Relaxed structures: ZrAuGa

In ZrAuGa, every Ga atom was replaced by Al, Zn or In. Each began in the structure of ZrAuGa, and the atoms and the lattice relaxed within its symmetry.

ZrAuGa (P63mc), relaxed in r2SCAN-L (VASP):
{"group": "P6_3mc", "cell": {"a": 4.405, "c": 6.679}, "sites": [["Au", "2b", "1/3", "2/3", 0.1923], ["Ga", "2b", "1/3", "2/3", 0.779], ["Zr", "2a", 0, 0, 0.4994]]}

ZrAuGa (P63mc), relaxed in r2SCAN+SOC (our DFT code):
{"group": "P6_3mc", "cell": {"a": 4.372, "c": 6.707}, "sites": [["Au", "2b", "1/3", "2/3", 0.1904], ["Ga", "2b", "1/3", "2/3", 0.7793], ["Zr", "2a", 0, 0, 0.001]]}

ZrAuGa (P63mc), relaxed in HSEsol (our DFT code):
{"group": "P6_3mc", "cell": {"a": 4.346, "c": 6.624}, "sites": [["Au", "2b", "1/3", "2/3", 0.1925], ["Ga", "2b", "1/3", "2/3", 0.7779], ["Zr", "2a", 0, 0, 0.0003]]}

ZrAuGa (P63mc), relaxed in HSE06 (our DFT code):
{"group": "P6_3mc", "cell": {"a": 4.382, "c": 6.685}, "sites": [["Au", "2b", "1/3", "2/3", 0.1918], ["Ga", "2b", "1/3", "2/3", 0.7781], ["Zr", "2a", 0, 0, 0.0008]]}

ZrAuAl (P63mc), relaxed in PBEsol (our DFT code):
{"group": "P6_3mc", "cell": {"a": 4.391, "c": 6.58}, "sites": [["Al", "2b", "1/3", "2/3", 0.7713], ["Au", "2b", "1/3", "2/3", 0.1964], ["Zr", "2a", 0, 0, 0.003]]}

ZrAuAl (P63mc), relaxed in LDA (VASP):
{"group": "P6_3mc", "cell": {"a": 4.362, "c": 6.547}, "sites": [["Al", "2b", "1/3", "2/3", 0.7718], ["Au", "2b", "1/3", "2/3", 0.1958], ["Zr", "2a", 0, 0, 0.0031]]}

ZrAuAl (P63mc), relaxed in r2SCAN-L (VASP):
{"group": "P6_3mc", "cell": {"a": 4.423, "c": 6.675}, "sites": [["Al", "2b", "1/3", "2/3", 0.7743], ["Au", "2b", "1/3", "2/3", 0.1928], ["Zr", "2a", 0, 0, 0.0036]]}

ZrAuAl (P63mc), relaxed in r2SCAN+SOC (our DFT code):
{"group": "P6_3mc", "cell": {"a": 4.395, "c": 6.7}, "sites": [["Al", "2b", "1/3", "2/3", 0.7748], ["Au", "2b", "1/3", "2/3", 0.1916], ["Zr", "2a", 0, 0, 0.0042]]}

ZrAuAl (P63mc), relaxed in HSEsol (our DFT code):
{"group": "P6_3mc", "cell": {"a": 4.371, "c": 6.616}, "sites": [["Al", "2b", "1/3", "2/3", 0.7729], ["Au", "2b", "1/3", "2/3", 0.1944], ["Zr", "2a", 0, 0, 0.0034]]}

ZrAuAl (P63mc), relaxed in HSE06 (our DFT code):
{"group": "P6_3mc", "cell": {"a": 4.4, "c": 6.67}, "sites": [["Al", "2b", "1/3", "2/3", 0.7733], ["Au", "2b", "1/3", "2/3", 0.1938], ["Zr", "2a", 0, 0, 0.0036]]}

ZrAuZn (P63/mmc), relaxed in PBEsol (our DFT code):
{"group": "P6_3/mmc", "cell": {"a": 4.532, "c": 5.763}, "sites": [["Au", "2d", "1/3", "2/3", 0.75], ["Zn", "2c", "1/3", "2/3", 0.25], ["Zr", "2a", 0, 0, 0]]}

ZrAuZn (P63/mmc), relaxed in LDA (VASP):
{"group": "P6_3/mmc", "cell": {"a": 4.499, "c": 5.708}, "sites": [["Au", "2d", "1/3", "2/3", 0.75], ["Zn", "2c", "1/3", "2/3", 0.25], ["Zr", "2a", 0, 0, 0]]}

ZrAuZn (P63/mmc), relaxed in r2SCAN-L (VASP):
{"group": "P6_3/mmc", "cell": {"a": 4.588, "c": 5.856}, "sites": [["Au", "2d", "1/3", "2/3", 0.75], ["Zn", "2c", "1/3", "2/3", 0.25], ["Zr", "2a", 0, 0, 0]]}

ZrAuZn (P63/mmc), relaxed in r2SCAN+SOC (our DFT code):
{"group": "P6_3/mmc", "cell": {"a": 4.547, "c": 5.856}, "sites": [["Au", "2d", "1/3", "2/3", 0.75], ["Zn", "2c", "1/3", "2/3", 0.25], ["Zr", "2a", 0, 0, 0]]}

ZrAuZn (P63/mmc), relaxed in HSEsol (our DFT code):
{"group": "P6_3/mmc", "cell": {"a": 4.544, "c": 5.742}, "sites": [["Au", "2d", "1/3", "2/3", 0.75], ["Zn", "2c", "1/3", "2/3", 0.25], ["Zr", "2a", 0, 0, 0]]}

ZrAuZn (P63/mmc), relaxed in HSE06 (our DFT code):
{"group": "P6_3/mmc", "cell": {"a": 4.589, "c": 5.807}, "sites": [["Au", "2d", "1/3", "2/3", 0.75], ["Zn", "2c", "1/3", "2/3", 0.25], ["Zr", "2a", 0, 0, 0]]}

ZrAuIn (P63mc), relaxed in LDA (VASP):
{"group": "P6_3mc", "cell": {"a": 4.535, "c": 6.728}, "sites": [["Au", "2b", "1/3", "2/3", 0.1862], ["In", "2b", "1/3", "2/3", 0.774], ["Zr", "2a", 0, 0, 0.0105]]}

ZrAuIn (P63mc), relaxed in r2SCAN-L (VASP):
{"group": "P6_3mc", "cell": {"a": 4.63, "c": 6.89}, "sites": [["Au", "2b", "1/3", "2/3", 0.1819], ["In", "2b", "1/3", "2/3", 0.7743], ["Zr", "2a", 0, 0, 0.0144]]}

ZrAuIn (P63mc), relaxed in r2SCAN+SOC (our DFT code):
{"group": "P6_3mc", "cell": {"a": 4.58, "c": 6.934}, "sites": [["Au", "2b", "1/3", "2/3", 0.1791], ["In", "2b", "1/3", "2/3", 0.7765], ["Zr", "2a", 0, 0, 0.0151]]}

ZrAuIn (P63mc), relaxed in HSEsol (our DFT code):
{"group": "P6_3mc", "cell": {"a": 4.548, "c": 6.813}, "sites": [["Au", "2b", "1/3", "2/3", 0.184], ["In", "2b", "1/3", "2/3", 0.7754], ["Zr", "2a", 0, 0, 0.0113]]}

ZrAuIn (P63mc), relaxed in HSE06 (our DFT code):
{"group": "P6_3mc", "cell": {"a": 4.589, "c": 6.885}, "sites": [["Au", "2b", "1/3", "2/3", 0.1828], ["In", "2b", "1/3", "2/3", 0.7754], ["Zr", "2a", 0, 0, 0.0125]]}

ZrAuAl (P63mc), held on the lattice of ZrAuGa, relaxed in r2SCAN (our DFT code):
{"group": "P6_3mc", "cell": {"a": 4.381, "c": 6.707}, "sites": [["Al", "2b", "1/3", "2/3", 0.7748], ["Au", "2b", "1/3", "2/3", 0.1923], ["Zr", "2a", 0, 0, 0.0036]]}

ZrAuAl (P63mc), held on the lattice of ZrAuGa, relaxed in PBEsol (our DFT code):
{"group": "P6_3mc", "cell": {"a": 4.362, "c": 6.592}, "sites": [["Al", "2b", "1/3", "2/3", 0.7714], ["Au", "2b", "1/3", "2/3", 0.1971], ["Zr", "2a", 0, 0, 0.0022]]}

ZrAuAl (P63mc), held on the lattice of ZrAuGa, relaxed in LDA (VASP):
{"group": "P6_3mc", "cell": {"a": 4.329, "c": 6.554}, "sites": [["Al", "2b", "1/3", "2/3", 0.7718], ["Au", "2b", "1/3", "2/3", 0.1969], ["Zr", "2a", 0, 0, 0.002]]}

ZrAuAl (P63mc), held on the lattice of ZrAuGa, relaxed in r2SCAN-L (VASP):
{"group": "P6_3mc", "cell": {"a": 4.406, "c": 6.678}, "sites": [["Al", "2b", "1/3", "2/3", 0.7744], ["Au", "2b", "1/3", "2/3", 0.1933], ["Zr", "2a", 0, 0, 0.003]]}

ZrAuAl (P63mc), held on the lattice of ZrAuGa, relaxed in r2SCAN+SOC (our DFT code):
{"group": "P6_3mc", "cell": {"a": 4.372, "c": 6.707}, "sites": [["Al", "2b", "1/3", "2/3", 0.7748], ["Au", "2b", "1/3", "2/3", 0.1924], ["Zr", "2a", 0, 0, 0.0035]]}

ZrAuAl (P63mc), held on the lattice of ZrAuGa, relaxed in HSEsol (our DFT code):
{"group": "P6_3mc", "cell": {"a": 4.346, "c": 6.623}, "sites": [["Al", "2b", "1/3", "2/3", 0.773], ["Au", "2b", "1/3", "2/3", 0.195], ["Zr", "2a", 0, 0, 0.0028]]}

ZrAuAl (P63mc), held on the lattice of ZrAuGa, relaxed in HSE06 (our DFT code):
{"group": "P6_3mc", "cell": {"a": 4.382, "c": 6.685}, "sites": [["Al", "2b", "1/3", "2/3", 0.7735], ["Au", "2b", "1/3", "2/3", 0.194], ["Zr", "2a", 0, 0, 0.0032]]}
